Relaxed structures: BaCuSeF

In BaCuSeF, every Se atom was replaced by S or Te. Each began in the structure of BaCuSeF, and the atoms and the lattice relaxed within its symmetry.

BaCuSeF (P4/nmm), relaxed in WC (SIESTA):
{"group": "P4/nmm", "origin": 2, "cell": {"a": 4.207, "c": 8.987}, "sites": [["Ba", "2c", 0.25, 0.25, 0.6723], ["Cu", "2a", 0.25, 0.75, 0], ["F", "2b", 0.25, 0.75, 0.5], ["Se", "2c", 0.25, 0.25, 0.157]]}

BaCuSF (P4/nmm), relaxed in r2SCAN+D3(BJ) (GPAW):
{"group": "P4/nmm", "origin": 2, "cell": {"a": 4.075, "c": 9.034}, "sites": [["Ba", "2c", 0.25, 0.25, 0.68], ["Cu", "2a", 0.25, 0.75, 0], ["F", "2b", 0.25, 0.75, 0.5], ["S", "2c", 0.25, 0.25, 0.1445]]}

BaCuSF (P4/nmm), relaxed in WC (SIESTA):
{"group": "P4/nmm", "origin": 2, "cell": {"a": 4.071, "c": 8.924}, "sites": [["Ba", "2c", 0.25, 0.25, 0.68], ["Cu", "2a", 0.25, 0.75, 0], ["F", "2b", 0.25, 0.75, 0.5], ["S", "2c", 0.25, 0.25, 0.1462]]}

BaCuTeF (P4/nmm), relaxed in WC (SIESTA):
{"group": "P4/nmm", "origin": 2, "cell": {"a": 4.4, "c": 9.169}, "sites": [["Ba", "2c", 0.25, 0.25, 0.6589], ["Cu", "2a", 0.25, 0.75, 0], ["F", "2b", 0.25, 0.75, 0.5], ["Te", "2c", 0.25, 0.25, 0.165]]}

BaCuSF (P4/nmm), held on the lattice of BaCuSeF, relaxed in PBEsol (VASP):
{"group": "P4/nmm", "origin": 2, "cell": {"a": 4.168, "c": 9.041}, "sites": [["Ba", "2c", 0.25, 0.25, 0.6783], ["Cu", "2a", 0.25, 0.75, 0], ["F", "2b", 0.25, 0.75, 0.5], ["S", "2c", 0.25, 0.25, 0.1398]]}

BaCuSF (P4/nmm), held on the lattice of BaCuSeF, relaxed in LDA (GPAW):
{"group": "P4/nmm", "origin": 2, "cell": {"a": 4.129, "c": 8.959}, "sites": [["Ba", "2c", 0.25, 0.25, 0.6785], ["Cu", "2a", 0.25, 0.75, 0], ["F", "2b", 0.25, 0.75, 0.5], ["S", "2c", 0.25, 0.25, 0.1393]]}

BaCuSF (P4/nmm), held on the lattice of BaCuSeF, relaxed in r2SCAN+D3(BJ) (GPAW):
{"group": "P4/nmm", "origin": 2, "cell": {"a": 4.203, "c": 9.117}, "sites": [["Ba", "2c", 0.25, 0.25, 0.678], ["Cu", "2a", 0.25, 0.75, 0], ["F", "2b", 0.25, 0.75, 0.5], ["S", "2c", 0.25, 0.25, 0.1407]]}

BaCuSF (P4/nmm), held on the lattice of BaCuSeF, relaxed in WC (SIESTA):
{"group": "P4/nmm", "origin": 2, "cell": {"a": 4.207, "c": 8.986}, "sites": [["Ba", "2c", 0.25, 0.25, 0.6781], ["Cu", "2a", 0.25, 0.75, 0], ["F", "2b", 0.25, 0.75, 0.5], ["S", "2c", 0.25, 0.25, 0.142]]}
